Relaxed structures: La2PdNi3Ga4

One point defect at a time was put into La2PdNi3Ga4: Ga vacancy (site 2 of 3); Ni-on-La antisite. The perfect cell has 30 atoms. Its lattice was held, and the atoms relaxed.

La2PdNi3Ga4 (P-4m2), relaxed in r2SCAN:
{"group": "P-4m2", "cell": {"a": 4.272, "c": 9.79}, "sites": [["Ga", "1c", 0.5, 0.5, 0.5], ["Ga", "1d", 0, 0, 0.5], ["Ga", "2g", 0, 0.5, 0.1294], ["La", "2g", 0, 0.5, 0.748], ["Ni", "1a", 0, 0, 0], ["Ni", "2g", 0, 0.5, 0.3752], ["Pd", "1b", 0.5, 0.5, 0]]}

La2PdNi3Ga4 (P-4m2), relaxed in PBEsol:
{"group": "P-4m2", "cell": {"a": 4.231, "c": 9.723}, "sites": [["Ga", "1c", 0.5, 0.5, 0.5], ["Ga", "1d", 0, 0, 0.5], ["Ga", "2g", 0, 0.5, 0.1308], ["La", "2g", 0, 0.5, 0.7486], ["Ni", "1a", 0, 0, 0], ["Ni", "2g", 0, 0.5, 0.3753], ["Pd", "1b", 0.5, 0.5, 0]]}

A neutral Ga vacancy (site 2 of 3) in La2PdNi3Ga4 (P-4m2), 30-atom cell, relaxed in r2SCAN:
{"group": "C222", "cell": {"a": 6.041, "b": 18.122, "c": 9.79}, "sites": [["Ga", "2c", 0, 0.5, 0.5], ["Ga", "4h", 0, 0.1715, 0.5], ["Ga", "4h", 0, 0.3279, 0.5], ["Ga", "4k", 0.25, 0.25, 0.1192], ["Ga", "8l", 0.2475, 0.4196, 0.8637], ["La", "4k", 0.25, 0.25, 0.756], ["La", "8l", 0.2439, 0.0831, 0.2609], ["Ni", "2a", 0, 0, 0], ["Ni", "4g", 0, 0.3386, 0], ["Ni", "4k", 0.25, 0.25, 0.3659], ["Ni", "8l", 0.2498, 0.4143, 0.6153], ["Pd", "2b", 0, 0.5, 0], ["Pd", "4g", 0, 0.1604, 0]]}

A neutral Ga vacancy (site 2 of 3) in La2PdNi3Ga4 (P-4m2), 30-atom cell, relaxed in PBEsol:
{"group": "C222", "cell": {"a": 5.984, "b": 17.952, "c": 9.723}, "sites": [["Ga", "2c", 0, 0.5, 0.5], ["Ga", "4h", 0, 0.1726, 0.5], ["Ga", "4h", 0, 0.3303, 0.5], ["Ga", "4k", 0.25, 0.25, 0.1194], ["Ga", "8l", 0.2462, 0.4197, 0.8602], ["La", "4k", 0.25, 0.25, 0.7564], ["La", "8l", 0.2428, 0.0831, 0.2602], ["Ni", "2a", 0, 0, 0], ["Ni", "4g", 0, 0.3391, 0], ["Ni", "4k", 0.25, 0.25, 0.3658], ["Ni", "8l", 0.2393, 0.0827, 0.6118], ["Pd", "2b", 0, 0.5, 0], ["Pd", "4g", 0, 0.1593, 0]]}

A neutral Ni-on-La antisite in La2PdNi3Ga4 (P-4m2), 30-atom cell, relaxed in r2SCAN:
30
Lattice="4.2715 4.2715 0 -8.543 4.2715 0 0 0 9.7898" pbc="T T T"
Pd -2.005 2.093 0.045
Pd 2.005 2.178 0.045
Ga -2.087 4.239 1.233
Ga -6.456 4.304 1.233
Ga 2.136 4.272 1.32
La -4.269 2.15 2.405
La -4.274 6.393 2.405
Ni 0 2.136 3.5
Ni -2.106 4.245 3.602
Ni -6.437 4.298 3.602
Ni 2.136 4.272 3.663
Ga 0.005 0.018 4.81
Ga -2.114 2.143 4.818
Ga 2.114 2.128 4.818
Ga -4.272 4.272 4.831
Ga -0.005 4.253 4.81
Ga -2.136 6.407 4.829
Ni 0 2.136 6.033
Ni -4.298 6.429 6.076
Ni 0.026 6.385 6.076
La -6.391 4.244 7.308
La -2.152 4.299 7.308
La 2.136 4.272 7.284
Ga 0 2.136 8.395
Ga -4.19 2.104 8.569
Ga -4.353 6.439 8.569
Ni -0.025 0.068 9.76
Ni 0.025 4.204 9.76
Ni -4.272 4.272 9.775
Pd -2.136 6.407 9.759

A neutral Ni-on-La antisite in La2PdNi3Ga4 (P-4m2), 30-atom cell, relaxed in PBEsol:
30
Lattice="4.2313 4.2313 0 -8.4625 4.2313 0 0 0 9.7231" pbc="T T T"
Pd -1.977 2.059 0.043
Pd 1.977 2.172 0.043
Ga -2.057 4.193 1.231
Ga -6.405 4.27 1.231
Ga 2.116 4.231 1.353
La -4.231 2.136 2.379
La -4.231 6.327 2.379
Ni 0 2.116 3.424
Ni -6.364 4.248 3.575
Ni -2.098 4.215 3.575
Ni 2.116 4.231 3.669
Ga -2.104 2.136 4.788
Ga -8.445 4.24 4.779
Ga -4.231 4.231 4.804
Ga -0.018 4.222 4.779
Ga -6.359 6.326 4.788
Ga -2.116 6.347 4.799
Ni 0 2.116 5.975
Ni 0.021 6.328 6.048
Ni -4.253 6.366 6.048
La 2.116 4.231 7.225
La -6.329 4.198 7.269
La -2.134 4.264 7.269
Ga 0 2.116 8.309
Ga -4.144 2.084 8.501
Ga -4.319 6.379 8.501
Ni -0.039 0.069 9.692
Ni -4.231 4.231 9.713
Ni 0.039 4.162 9.692
Pd -2.116 6.347 9.691
